Nb12Al2GaSn (Fm-3)

Nb12Al2GaSn was built from Nb3Al (Pm-3n) by replacing 50% of the Al by Ga in an ordered pattern, then replacing 50% of the Ga by Sn in an ordered pattern.

The geometry is from r2SCAN (VASP, 450 eV cutoff) under symmetry constraints. Values from PBEsol (VASP) and the machine-learned potential PET-MAD-S 1.6 follow a separate relaxation.

Computing times, on virtual CPUs of a shared Intel Xeon server
Method | k-points | One run
r2SCAN (VASP) | 6×6×6 | not given
r2SCAN (GPAW) | 6×6×6 | 21 min on 8 CPUs
PBEsol (VASP) | 6×6×6 | not given
LAK (VASP) | 6×6×6 | not given
PET-MAD-S 1.6 | n/a | under 1 s on 1 CPU
One run is the wall time to compute the 16-atom cell from scratch, at fixed geometry with those k-points, plus any analysis of its bands, orbitals and charges, which differs between methods.

The density of states is a broadened average over interpolated bands, and can be 20% or more from the value at the Fermi level itself. The k-mesh alone can make changes of about 3% in the density of states, so its trend here is hardly resolved.

The crystal is cubic (Fm-3). Its primitive cell in fractional coordinates:
a, b, c = 7.361, 7.361, 7.361 Å; α, β, γ = 60°, 60°, 90°
Sn 0 0 0
Ga 0.5 0.5 0
Al 0.75 0.25 0.5
Al 0.25 0.75 0.5
Nb 0.1265 0.1265 0.2558
Nb 0.6177 0.6177 0.2558
Nb 0.8735 0.8735 0.7442
Nb 0.3823 0.3823 0.7442
Nb 0.6177 0.1265 0
Nb 0.1265 0.6177 0
Nb 0.3823 0.8735 0
Nb 0.8735 0.3823 0
Nb 0.8735 0.6177 0.5089
Nb 0.3823 0.1265 0.4911
Nb 0.1265 0.3823 0.4911
Nb 0.6177 0.8735 0.5089

Property | r2SCAN | PBEsol | PET-MAD-S 1.6
Formation energy (eV/atom) | −0.230 | −0.202 | −0.233
Volume per atom (Å³) | 17.63 | 17.21 | 17.82
Bulk modulus (GPa) | n/a | n/a | 132
Density of states within 0.4 eV of E_F (states/eV per atom) | 1.17 | 1.23 | n/a

It has no band gap in r2SCAN, and the states at the Fermi level are mainly Nb d.

At 0 K, PET-MAD-S 1.6 finds no imaginary vibration at the zone centre.